Relaxed structures: PtGe2

In PtGe2, every Pt atom was replaced by Co, Ru or Rh. Each began in the structure of PtGe2, and the atoms and the lattice relaxed within its symmetry.

PtGe2 (Pnnm), relaxed in optPBE-vdW (VASP):
{"group": "Pnnm", "cell": {"a": 5.824, "b": 6.311, "c": 3.031}, "sites": [["Ge", "4g", 0.1692, 0.3721, 0], ["Pt", "2a", 0, 0, 0]]}

CoGe2 (Pnnm), relaxed in r2SCAN (our DFT code):
{"group": "Pnnm", "cell": {"a": 5.676, "b": 5.758, "c": 2.749}, "sites": [["Co", "2a", 0, 0, 0], ["Ge", "4g", 0.124, 0.6895, 0.5]]}

CoGe2 (Pnnm), relaxed in PBEsol (our DFT code):
{"group": "Pnnm", "cell": {"a": 5.63, "b": 5.747, "c": 2.736}, "sites": [["Co", "2a", 0, 0, 0], ["Ge", "4g", 0.1273, 0.6902, 0.5]]}

CoGe2 (Pnnm), relaxed in optPBE-vdW (VASP):
{"group": "Pnnm", "cell": {"a": 5.751, "b": 5.825, "c": 2.803}, "sites": [["Co", "2a", 0, 0, 0], ["Ge", "4g", 0.1269, 0.6904, 0.5]]}

RuGe2 (Pnnm), relaxed in PBEsol (our DFT code):
{"group": "Pnnm", "cell": {"a": 5.171, "b": 6.275, "c": 3.023}, "sites": [["Ge", "4g", 0.0866, 0.6969, 0.5], ["Ru", "2a", 0, 0, 0]]}

RuGe2 (Pnnm), relaxed in optPBE-vdW (VASP):
{"group": "Pnnm", "cell": {"a": 5.381, "b": 6.333, "c": 3.082}, "sites": [["Ge", "4g", 0.1009, 0.6999, 0.5], ["Ru", "2a", 0, 0, 0]]}

RhGe2 (Pnnm), relaxed in PBEsol (our DFT code):
{"group": "Pnnm", "cell": {"a": 5.919, "b": 5.927, "c": 2.844}, "sites": [["Ge", "4g", 0.1199, 0.6791, 0.5], ["Rh", "2a", 0, 0, 0]]}

RhGe2 (Pnnm), relaxed in optPBE-vdW (VASP):
{"group": "Pnnm", "cell": {"a": 5.997, "b": 6.044, "c": 2.91}, "sites": [["Ge", "4g", 0.1792, 0.3801, 0], ["Rh", "2a", 0, 0, 0]]}

RuGe2 (Pnnm), held on the lattice of PtGe2, relaxed in r2SCAN (our DFT code):
{"group": "Pnnm", "cell": {"a": 5.767, "b": 6.231, "c": 2.954}, "sites": [["Ge", "4g", 0.2256, 0.7815, 0.5], ["Ru", "2a", 0, 0, 0]]}

RuGe2 (Pnnm), held on the lattice of PtGe2, relaxed in PBEsol (our DFT code):
{"group": "Pnnm", "cell": {"a": 5.769, "b": 6.222, "c": 2.914}, "sites": [["Ge", "4g", 0.2276, 0.781, 0.5], ["Ru", "2a", 0, 0, 0]]}

RuGe2 (Pnnm), held on the lattice of PtGe2, relaxed in optPBE-vdW (VASP):
{"group": "Pnnm", "cell": {"a": 5.824, "b": 6.309, "c": 3.032}, "sites": [["Ge", "4g", 0.2244, 0.7816, 0.5], ["Ru", "2a", 0, 0, 0]]}
